Crystal record: TbYAl8 (Imm2)

This crystal was modelled from TbAl4 (Imma) by replacing 50% of the Tb by Y in an ordered pattern.

The DFT code relaxed the cell in PBEsol, with the DFT code's soft PAW datasets, plane waves to 420 eV, Gaussian smearing of 0.1 eV. A copy was also relaxed with the machine-learned potential PET-OMat-S and r2SCAN.

Computing times, on virtual CPUs of a shared Intel Xeon (Granite Rapids) server
Method | k-points | One run
PBEsol | 8×8×8 | 2 min on 6 CPUs
r2SCAN | 8×8×8 | 1.9 min on 8 CPUs
PET-OMat-S | n/a | under 1 s on 1 CPU
One run is the wall time to compute the 10-atom cell from scratch, at fixed geometry with those k-points, plus any analysis of its bands, orbitals and charges, which differs between methods.

PBEsol: Without U the 4f levels lie too near the Fermi level. r2SCAN: Without U the 4f levels lie too near the Fermi level. Bulk TbYAl8 was computed with parallel spins. At its relaxed geometry under PBEsol, the lower of two antiparallel starts ends within 15 meV per magnetic atom, so the true order is left open.

{"space_group": "Imm2 (No. 44)", "abc_angstrom": [4.411, 6.176, 13.614], "angles": [90, 90, 90], "sites": [["Al", "4d", 0, 0.246, 0.4999], ["Al", "2a", 0, 0, 0.8865], ["Al", "2b", 0, 0.5, 0.1129], ["Al", "4d", 0, 0.2808, 0.302], ["Al", "4d", 0, 0.2175, 0.6988], ["Y", "2a", 0, 0, 0.1114], ["Tb", "2b", 0.5, 0, 0.3878]]}

At 0 K, PET-OMat-S finds no imaginary vibration in a supercell of 40 atoms.

Property | PBEsol | PET-OMat-S | r2SCAN
Formation energy (eV/atom) | −0.363 | −0.349 | −0.374
Spin moment per atom (μB) | 0.58 | n/a | 0.59
Volume per atom (Å³) | 18.55 | 19.12 | 18.80
Bulk modulus (GPa) | n/a | 75 | n/a

It has no band gap in PBEsol, and the states at the Fermi level are mainly Tb f.